Relaxed structures: VPtNi

Films of VPtNi with (010) faces were cut to different thicknesses. Each has the bulk's composition, and bare surfaces. Indices refer to the conventional cell of the ordered crystal (Imm2). The in-plane lattice was held at the bulk's, and all atoms relaxed.

The (010) surface of VPtNi (Imm2), 3.7 Å film, relaxed in PBE (VASP):
6
Lattice="8.0209 0 0 0 2.688 0 0 0 14.8291" pbc="T T F"
Ni 1.317 1.344 6.543
Pt 6.63 1.344 6.486
V 4.085 1.344 6.776
V 0.074 0 8.053
Pt 2.62 0 8.343
Ni 5.327 0 8.286

The (010) surface of VPtNi (Imm2), 5.5 Å film, relaxed in PBE (VASP):
9
Lattice="8.0209 0 0 0 2.688 0 0 0 16.6581" pbc="T T F"
Pt 6.644 1.344 6.48
Ni 1.252 1.344 6.613
V 4.123 1.344 6.607
V 0.017 0 8.329
Pt 2.702 0 8.329
Ni 5.326 0 8.329
Ni 1.252 1.344 10.045
V 4.123 1.344 10.051
Pt 6.644 1.344 10.178

The (010) surface of VPtNi (Imm2), 7.3 Å film, relaxed in PBE (VASP):
12
Lattice="8.0209 0 0 0 2.688 0 0 0 18.4872" pbc="T T F"
Pt 6.637 1.344 6.483
Ni 1.267 1.344 6.58
V 4.128 1.344 6.637
V 0.023 0 8.285
Pt 2.688 0 8.303
Ni 5.31 0 8.352
Ni 1.299 1.344 10.135
V 4.034 1.344 10.203
Pt 6.698 1.344 10.184
V 0.117 0 11.85
Ni 5.278 0 11.907
Pt 2.626 0 12.004

The (010) surface of VPtNi (Imm2), 9.1 Å film, relaxed in PBE (VASP):
15
Lattice="8.0209 0 0 0 2.688 0 0 0 20.3162" pbc="T T F"
Pt 6.638 1.344 6.477
Ni 1.257 1.344 6.58
V 4.131 1.344 6.632
V 0.025 0 8.289
Pt 2.682 0 8.308
Ni 5.31 0 8.342
Ni 1.299 1.344 10.158
V 4.052 1.344 10.158
Pt 6.701 1.344 10.158
V 0.025 0 12.027
Pt 2.682 0 12.008
Ni 5.31 0 11.974
Ni 1.257 1.344 13.737
V 4.131 1.344 13.684
Pt 6.638 1.344 13.839
